Hf2BiCl (Pmm2)

Hf2BiCl was built from Hf2PCl (Pmm2; itself made from TaS by substitution) by replacing P by Bi.

The geometry is from r2SCAN (VASP, 520 eV cutoff) under symmetry constraints. Values from PBE (GPAW), the machine-learned potential PET-OMAD-S and LAK (VASP) follow a separate relaxation.

Computing times, on virtual CPUs of a shared server
Method | k-points | One run
r2SCAN (VASP) | 11×11×7 | not given
r2SCAN (GPAW) | 11×11×7 | 2.3 min on 8 CPUs
PBE (GPAW) | 11×11×7 | 3.6 min on 4 CPUs
LAK (VASP) | 11×11×7 | not given
HSEsol (VASP) | 6×6×4 | not given
PET-OMAD-S | n/a | under 1 s on 1 CPU
One run is the wall time to compute the 4-atom cell from scratch, at fixed geometry with those k-points, plus any analysis of its bands, orbitals and charges, which differs between methods.

The density of states is a broadened average over interpolated bands, and can be 20% or more from the value at the Fermi level itself. The Fermi velocity is from interpolated bands, which at times puts it 10 to 20% too low.

The crystal is orthorhombic (Pmm2). Its primitive cell in POSCAR format:
Hf2BiCl
1.0
3.4052 0 0
0 4.0799 0
0 0 6.2404
Bi Cl Hf
1 1 2
Direct
0 0.5 0.0109
0.5 0.5 0.5054
0 0 0.3587
0.5 0 0.7918

Property | Method and value
Formation energy (eV/atom) | r2SCAN gives −0.336, PBE gives −0.251, PET-OMAD-S gives −0.359, LAK gives −0.168
Volume per atom (Å³) | r2SCAN gives 21.67, PBE gives 22.19, PET-OMAD-S gives 21.04, LAK gives 23.03
Bulk modulus (GPa) | PET-OMAD-S gives 95
Density of states at E_F (states/eV per atom) | r2SCAN gives 0.38, PBE gives 0.49, LAK gives 0.49
Highest phonon at Γ (cm⁻¹) | PET-OMAD-S gives 212
Mean Fermi velocity (10⁵ m/s) | r2SCAN gives 4.7, PBE gives 4.3, LAK gives 4.8

It has no band gap in r2SCAN, and the states at the Fermi level are mainly Hf d.

At 0 K, local-orbital PBE in the program CP2K finds a vibration that is very soft or unstable.